Computed properties of ZrTaCr2N4 (P3m1)

This crystal was modelled from TiTaW2N4 (P3m1; itself made from WN by substitution) by replacing W by Mo, then replacing Ti by Zr, then replacing Mo by Cr.

How was it computed?
We optimised the atoms and lattice with plane-wave PBE in VASP, keeping the symmetry. For comparison we relaxed it with the machine-learned potential PET-OMat-S.

Computing times, on virtual CPUs of a shared server
Method | k-points | One run
PBE (VASP) | 12×12×4 | 3.6 min on 4 CPUs
PET-OMat-S | n/a | under 1 s on 1 CPU
One run is the wall time to compute the 8-atom cell from scratch, at fixed geometry with those k-points, plus any analysis of its bands, orbitals and charges, which differs between methods.

The density of states is a broadened average over interpolated bands, and can be 20% or more from the value at the Fermi level itself. The spins were started parallel, and another order may lie lower.

Where are the atoms?
The crystal is trigonal (P3m1). Its primitive cell in extended XYZ format, in Å:
8
Lattice="3.2988 0 0 -1.6494 2.8568 0 0 0 10.1015" pbc="T T T"
N 0 1.905 9.56
N 1.649 0.952 2.577
N 0 1.905 5.419
N 1.649 0.952 7.439
Zr 1.649 0.952 4.636
Ta 0 1.905 1.481
Cr 0 1.905 7.493
Cr 1.649 0.952 9.377

What does the calculation predict?
Property | PBE | PET-OMat-S
Formation energy (eV/atom) | −0.738 | −0.800
Spin moment per atom (μB) | 0.15 | n/a
Volume per atom (Å³) | 11.90 | 11.91
Bulk modulus (GPa) | n/a | 193
Density of states at E_F (states/eV per atom) | 0.59 | n/a

It has no band gap in PBE, and the states at the Fermi level are mainly Cr d.

What is known of its stability?
At 0 K, PET-OMat-S finds it unstable, with imaginary vibration in a supercell of 32 atoms (down to 48i cm⁻¹).